Crystal record: Y2Co2RhSn (C2/m)

This crystal was built from Y2Rh3Ge (R-3m) by replacing 66.7% of the Rh by Co in an ordered pattern, then replacing Ge by Sn.

The DFT code relaxed the cell in PBEsol, with the DFT code's soft PAW datasets, plane waves to 420 eV, Gaussian smearing of 0.1 eV. A copy was also relaxed with the machine-learned potential PET-OMat-S and r2SCAN.

Computing times, on virtual CPUs of a shared AMD EPYC server
Method | k-points | One run
PBEsol | 8×8×8 | 1.9 min on 1 CPU
r2SCAN | 8×8×8 | 2.1 min on 1 CPU
PET-OMat-S | n/a | under 1 s on 1 CPU
One run is the wall time to compute the 6-atom cell from scratch, at fixed geometry with those k-points, plus any analysis of its bands, orbitals and charges, which differs between methods.

The density of states is a broadened average over interpolated bands, and can be 20% or more from the value at the Fermi level itself. The spins were started parallel, and another order may lie lower.

{"space_group": "C2/m (No. 12)", "abc_angstrom": [8.627, 5.33, 5.325], "angles": [90, 122.19, 90], "sites": [["Sn", "2a", 0, 0, 0], ["Y", "4i", 0.6192, 0, 0.3656], ["Co", "4e", 0.25, 0.25, 0], ["Rh", "2c", 0, 0, 0.5]]}

At 0 K, PBEsol finds a vibration that is very soft or unstable, though r2SCAN finds no imaginary vibration at the zone centre.

Property | PBEsol | PET-OMat-S | r2SCAN
Formation energy (eV/atom) | −0.447 | −0.443 | n/a
Spin moment per atom (μB) | 0.11 | n/a | 0.45
Volume per atom (Å³) | 17.27 | 17.95 | n/a
Bulk modulus (GPa) | 127 | 116 | n/a
Density of states at E_F (states/eV per atom) | 0.96 | n/a | 0.66
Shear modulus (GPa) | 46 | 44 | n/a
Debye temperature from elasticity (K) | 304 | 298 | n/a
Highest phonon at Γ (cm⁻¹) | 296 | 284 | n/a

It has no band gap in PBEsol. The hybrid HSE06 in a DFT program has no result, as it relaxes the crystal to another structure.